Relaxed structures: Cu2InGaSe2Te2

The amount of As in Cu2InGaSe2Te2 was varied, by putting it in place of one Te atom in cells of 32 and 16 atoms. In each cell the atoms and the lattice relaxed.

Cu2InGaSe2Te2 (C2), relaxed in r2SCAN (our DFT code):
{"group": "C2", "cell": {"a": 8.379, "b": 11.809, "c": 5.924, "beta": 134.91}, "sites": [["Cu", "2a", 0, 0.997, 0], ["Cu", "2b", 0, 0.271, 0.5], ["Ga", "2b", 0, 0.766, 0.5], ["In", "2a", 0, 0.5025, 0], ["Se", "4c", 0.2356, 0.8795, 0.4733], ["Te", "4c", 0.2243, 0.1401, 0.9868]]}

Cu2InGaSe2Te2 (C2), relaxed in vdW-DF2 (VASP):
{"group": "C2", "cell": {"a": 8.75, "b": 12.381, "c": 6.186, "beta": 134.94}, "sites": [["Cu", "2a", 0, 0.9973, 0], ["Cu", "2b", 0, 0.2694, 0.5], ["Ga", "2b", 0, 0.766, 0.5], ["In", "2a", 0, 0.5034, 0], ["Se", "4c", 0.2368, 0.88, 0.474], ["Te", "4c", 0.2245, 0.1398, 0.9868]]}

Cu2InGaSe2Te2 (C2), relaxed in r2SCAN+rVV10 (our DFT code):
{"group": "C2", "cell": {"a": 8.335, "b": 11.746, "c": 5.892, "beta": 134.88}, "sites": [["Cu", "2a", 0, 0.9969, 0], ["Cu", "2b", 0, 0.2716, 0.5], ["Ga", "2b", 0, 0.7659, 0.5], ["In", "2a", 0, 0.5024, 0], ["Se", "4c", 0.2354, 0.8794, 0.4725], ["Te", "4c", 0.2236, 0.1401, 0.9859]]}

As substituting for Te in Cu2InGaSe2Te2 (C2), 12.5% As, relaxed in r2SCAN (our DFT code):
32
Lattice="-0.0169 -0.0015 -8.3382 -8.3183 -5.8669 4.1593 -8.3346 5.8914 4.1614" pbc="T T T"
Se -4.152 -1.397 -6.117
Te -6.409 -4.223 -4.232
Cu -4.047 0.08 -4.171
Cu -8.374 5.853 -4.162
Te -6.096 1.649 -4.121
Se -4.15 -1.379 -2.214
Se -8.345 4.506 -2.165
Ga -6.227 -2.743 -2.078
Ga -10.402 3.162 -2.089
Cu -6.266 3.214 -2.097
Cu -10.427 -2.779 -1.979
Se -8.337 -1.44 -1.967
As -10.632 -4.199 -0.105
Te -6.409 1.654 -0.066
In -8.529 -5.678 -0.001
Te -6.1 -4.254 0.047
In -12.506 0.031 0.002
Cu -8.325 -0.04 -0.005
In -4.145 0.045 0.012
Te -10.252 1.654 0.052
Ga -10.419 -2.869 1.897
Se -8.339 -1.447 1.948
Cu -6.221 -2.679 2.063
Cu -10.406 3.215 2.085
Ga -6.276 3.156 2.076
Se -12.464 -1.433 2.181
Se -8.334 4.513 2.173
In -8.329 0.003 4.147
Te -10.572 1.653 4.108
Te -10.236 -4.192 4.203
Cu -12.497 -0.041 4.153
Se -12.481 -1.421 6.137

As substituting for Te in Cu2InGaSe2Te2 (C2), 12.5% As, relaxed in PBEsol (our DFT code):
32
Lattice="-0.0218 -0.0023 -8.2728 -8.2436 -5.8355 4.121 -8.2607 5.8621 4.1243" pbc="T T T"
Se -4.144 -1.392 -6.055
Te -6.369 -4.203 -4.217
Cu -4.028 0.06 -4.139
Te -6.028 1.642 -4.075
Cu -8.305 5.821 -4.134
Se -4.091 -1.372 -2.214
Se -8.252 4.486 -2.166
Ga -6.172 -2.728 -2.063
Ga -10.315 3.147 -2.079
Cu -6.215 3.203 -2.081
Cu -10.331 -2.748 -1.978
Se -8.286 -1.43 -1.943
As -10.566 -4.178 -0.136
Te -6.366 1.644 -0.083
In -8.46 -5.641 -0.01
In -12.397 0.033 -0.005
Cu -8.254 -0.044 -0.009
In -4.106 0.046 0.011
Te -6.032 -4.237 0.06
Te -10.147 1.647 0.062
Ga -10.329 -2.86 1.872
Se -8.247 -1.441 1.915
Cu -6.169 -2.662 2.043
Ga -6.22 3.142 2.058
Cu -10.314 3.205 2.064
Se -12.374 -1.427 2.173
Se -8.282 4.494 2.164
Cu -12.388 -0.048 4.115
In -8.253 0.01 4.108
Te -10.497 1.645 4.055
Te -10.129 -4.163 4.178
Se -12.341 -1.414 6.066

As substituting for Te in Cu2InGaSe2Te2 (C2), 12.5% As, relaxed in vdW-DF2 (VASP):
32
Lattice="-0.0156 -0.0049 -8.6999 -8.6912 -6.1493 4.3394 -8.7124 6.1842 4.3463" pbc="T T T"
Se -4.341 -1.461 -6.388
Te -6.695 -4.431 -4.413
Cu -4.236 0.091 -4.354
Te -6.373 1.73 -4.295
Se -4.317 -1.44 -2.304
Se -8.713 4.729 -2.258
Ga -6.501 -2.875 -2.165
Ga -10.868 3.317 -2.177
Cu -6.546 3.36 -2.183
Cu -10.895 -2.928 -2.067
Se -8.715 -1.504 -2.044
As -11.113 -4.412 -0.126
Te -6.696 1.735 -0.063
In -8.903 -5.952 -0.006
Cu -8.695 -0.037 0.003
In -13.069 0.059 0.003
In -4.335 0.06 0.011
Te -6.371 -4.461 0.051
Te -10.712 1.736 0.058
Ga -10.891 -3 1.972
Se -8.699 -1.507 2.041
Cu -6.501 -2.824 2.152
Ga -6.562 3.318 2.172
Cu -10.869 3.358 2.186
Se -13.039 -1.488 2.27
Se -8.719 4.74 2.273
Cu -13.067 -0.039 4.332
In -8.708 0.015 4.333
Te -11.049 1.73 4.292
Te -10.7 -4.401 4.385
Cu -8.744 6.146 4.362
Se -13.036 -1.476 6.412

As substituting for Te in Cu2InGaSe2Te2 (C2), 12.5% As, relaxed in r2SCAN+rVV10 (our DFT code):
32
Lattice="-0.0187 -0.0003 -8.2925 -8.2739 -5.8404 4.1353 -8.288 5.8607 4.1358" pbc="T T T"
Se -4.136 -1.392 -6.079
Te -6.379 -4.204 -4.213
Cu -4.031 0.075 -4.149
Te -6.062 1.64 -4.097
Cu -8.33 5.824 -4.141
Se -4.126 -1.373 -2.207
Se -8.296 4.483 -2.157
Ga -6.193 -2.73 -2.067
Ga -10.346 3.145 -2.08
Cu -6.231 3.203 -2.087
Cu -10.37 -2.758 -1.972
Se -8.296 -1.434 -1.955
As -10.583 -4.179 -0.113
Te -6.375 1.644 -0.071
In -8.488 -5.65 -0.003
Te -6.066 -4.238 0.049
In -12.439 0.027 0
Cu -8.28 -0.041 -0.006
In -4.121 0.041 0.013
Te -10.195 1.644 0.053
Ga -10.364 -2.86 1.884
Se -8.293 -1.444 1.932
Cu -6.188 -2.663 2.049
Ga -6.241 3.139 2.062
Cu -10.348 3.203 2.071
Se -12.398 -1.431 2.171
Se -8.29 4.49 2.16
Cu -12.428 -0.045 4.129
In -8.284 0 4.122
Te -10.517 1.644 4.08
Te -10.179 -4.17 4.181
Se -12.407 -1.42 6.097

As substituting for Te in Cu2InGaSe2Te2 (C2), 12.5% As, relaxed in HSE06 (our DFT code):
32
Lattice="-0.0002 -0.0137 -8.3421 -8.3442 -5.9155 4.1693 -8.3621 5.9546 4.1887" pbc="T T T"
Se -4.128 -1.425 -6.145
Te -6.402 -4.268 -4.21
Cu -4.052 0.066 -4.185
Te -6.109 1.656 -4.119
Cu -8.388 5.904 -4.134
Se -4.179 -1.395 -2.186
Ga -6.237 -2.772 -2.074
Ga -10.423 3.185 -2.065
Cu -6.275 3.234 -2.083
Se -8.384 4.54 -2.116
Cu -10.461 -2.798 -1.983
Se -8.33 -1.457 -1.968
As -10.627 -4.247 -0.072
In -8.53 -5.754 0.01
Te -6.13 -4.291 0.041
In -12.538 0.046 0.029
Cu -8.342 -0.031 0.015
In -4.164 0.045 0.014
Te -6.407 1.671 -0.033
Te -10.294 1.67 0.063
Ga -10.437 -2.853 1.909
Se -8.377 -1.447 2
Cu -6.238 -2.711 2.07
Cu -10.431 3.247 2.109
Ga -6.294 3.186 2.094
Se -12.474 -1.438 2.182
Se -8.334 4.556 2.181
Te -10.584 1.678 4.15
Te -10.286 -4.236 4.204
Cu -12.53 -0.023 4.175
In -8.358 0.018 4.176
Se -12.548 -1.419 6.194

As substituting for Te in Cu2InGaSe2Te2 (C2), 25% As, relaxed in r2SCAN (our DFT code):
16
Lattice="0.003 -5.9108 4.1641 -0.0057 5.8992 4.1478 -8.183 0.0061 0.011" pbc="T T T"
In -4.063 0.003 0.039
Se -0.016 -1.438 1.983
Cu -6.123 -2.692 2.07
Se -4.05 -1.432 2.23
Cu -2.044 3.119 2.204
Te -6.28 -4.248 4.106
As -2.255 1.695 4.053
Te -1.878 -4.224 4.221
Cu -3.949 0.062 4.164
In -0.213 0.099 4.151
Te -5.987 1.627 4.22
Cu -0.014 5.85 4.172
Se -4.06 -1.409 6.119
Ga -2.046 3.004 6.076
Ga -6.127 -2.758 6.251
Se -0.01 -1.422 6.353

As substituting for Te in Cu2InGaSe2Te2 (C2), 25% As, relaxed in PBEsol (our DFT code):
16
Lattice="0.0036 -5.8861 4.1362 -0.0028 5.8731 4.1179 -8.1026 0.0046 0.0075" pbc="T T T"
In -4.021 0.002 0.043
Se -8.099 -1.427 1.966
Cu -6.061 -2.682 2.054
Se -4.026 -1.429 2.232
As -2.256 1.69 3.998
Te -6.232 -4.231 4.061
Cu -3.91 0.036 4.136
In -0.213 0.102 4.121
Cu -0.011 5.818 4.146
Te -1.842 -4.201 4.207
Te -5.908 1.615 4.203
Ga -2.022 2.984 6.03
Se -3.996 -1.401 6.062
Ga -6.064 -2.751 6.208
Cu -2.019 -2.764 6.311
Se -0.026 -1.41 6.322

As substituting for Te in Cu2InGaSe2Te2 (C2), 25% As, relaxed in vdW-DF2 (VASP):
16
Lattice="0.0056 -6.1877 4.3429 -0.0078 6.179 4.3307 -8.5699 0.0094 0.0108" pbc="T T T"
In -4.263 0.024 0.041
Se -0.005 -1.504 2.07
Cu -6.407 -2.82 2.163
Se -4.245 -1.487 2.32
Cu -2.143 3.254 2.296
As -2.362 1.762 4.213
Te -6.576 -4.444 4.287
Cu -4.144 0.082 4.339
In -0.214 0.102 4.334
Te -1.967 -4.435 4.401
Te -6.274 1.712 4.41
Cu -0.018 6.129 4.361
Ga -2.142 3.147 6.331
Se -4.246 -1.464 6.394
Ga -6.413 -2.885 6.525
Se -0.011 -1.49 6.637

As substituting for Te in Cu2InGaSe2Te2 (C2), 25% As, relaxed in r2SCAN+rVV10 (our DFT code):
16
Lattice="0.0038 -5.8852 4.1414 -0.0058 5.8755 4.1276 -8.1359 0.0068 0.0103" pbc="T T T"
In -4.04 0 0.041
Se -0.013 -1.433 1.972
Cu -6.086 -2.678 2.057
Se -4.026 -1.427 2.225
As -2.248 1.693 4.027
Te -6.245 -4.229 4.08
Cu -3.926 0.057 4.143
In -0.216 0.1 4.128
Te -1.864 -4.203 4.202
Te -5.951 1.619 4.2
Cu -0.015 5.825 4.153
Ga -2.033 2.99 6.045
Se -4.033 -1.4 6.084
Ga -6.091 -2.746 6.217
Cu -2.028 -2.77 6.33
Se -0.01 -1.412 6.321

As substituting for Te in Cu2InGaSe2Te2 (C2), 25% As, relaxed in HSE06 (our DFT code):
16
Lattice="0.0025 -5.9695 4.226 -0.0197 5.9322 4.173 -8.1319 0.0155 0.0255" pbc="T T T"
In -4.037 0.007 0.042
Se -0.043 -1.453 2.035
Cu -6.082 -2.706 2.128
Se -4.002 -1.427 2.227
As -2.224 1.728 4.091
Te -6.229 -4.282 4.188
Cu -3.935 0.043 4.205
In -0.232 0.045 4.217
Cu -0.027 5.866 4.213
Te -1.88 -4.259 4.252
Te -5.962 1.65 4.259
Se -4.068 -1.421 6.214
Ga -2.056 2.996 6.156
Ga -6.092 -2.802 6.332
Cu -2.044 -2.833 6.425
Se -8.131 -1.438 6.433
